Relaxed structures: Ba2LaIrO6

In Ba2LaIrO6, every Ba atom was replaced by Ca, Sr or Pb. Each began in the structure of Ba2LaIrO6, and the atoms and the lattice relaxed within its symmetry.

Sr2LaIrO6 (R-3), held on the lattice of Ba2LaIrO6, spin-polarized, relaxed in PBE (VASP):
{"group": "R-3", "cell": {"a": 6.129, "c": 14.78}, "sites": [["Ir", "3b", 0, 0, 0.5], ["La", "3a", 0, 0, 0], ["O", "18f", 0.0405, 0.5987, 0.2472], ["Sr", "6c", 0, 0, 0.2667]]}
